Computed properties of Zr5In2Pb (I4/mmm)

This crystal was modelled from Ti5In2Sn (I4/mmm) by replacing Ti by Zr, then replacing Sn by Pb.

VASP relaxed the cell in r2SCAN, with PBE PAW potentials (Zr_sv, In_d, Pb_d), a 500 eV cutoff, Gaussian smearing of 0.1 eV. That geometry also served for TM (VASP). A copy was also relaxed with PBEsol (VASP) and the machine-learned potential PET-OMat-S.

Computing times, on virtual CPUs of a shared Intel Xeon server
Method | k-points | One run
r2SCAN (VASP) | 9×9×9 | not given
r2SCAN (GPAW) | 9×9×9 | 21 min on 8 CPUs
PBEsol (VASP) | 9×9×9 | not given
TM (VASP) | 9×9×9 | not given
PET-OMat-S | n/a | under 1 s on 1 CPU
One run is the wall time to compute the 8-atom cell from scratch, at fixed geometry with those k-points, plus any analysis of its bands, orbitals and charges, which differs between methods.

TM is Tao and Mo's meta-GGA, which comes from an expansion of the density matrix. The density of states is a broadened average over interpolated bands, and can be 20% or more from the value at the Fermi level itself. The k-mesh alone can make changes of about 3% in the density of states, so its trend here is hardly resolved.

Property | Method and value
Formation energy (eV/atom) | r2SCAN gives −0.338, PBEsol gives −0.311, PET-OMat-S gives −0.249
Volume per atom (Å³) | r2SCAN gives 22.48, PBEsol gives 21.69, PET-OMat-S gives 22.64
Bulk modulus (GPa) | PET-OMat-S gives 89
Density of states at E_F (states/eV per atom) | r2SCAN gives 0.81, PBEsol gives 0.89, TM gives 0.89

It has no band gap in r2SCAN, and the states at the Fermi level are mainly Zr d.

At 0 K, PET-OMat-S finds no imaginary vibration in a supercell of 32 atoms.

Tetragonal, I4/mmm (No. 139), with a = 4.480 Å, c = 17.915 Å
Zr 2a (0, 0, 0), 8g (0, 1/2, 0.1272)
In 4e (0, 0, 0.2494)
Pb 2b (0, 0, 1/2)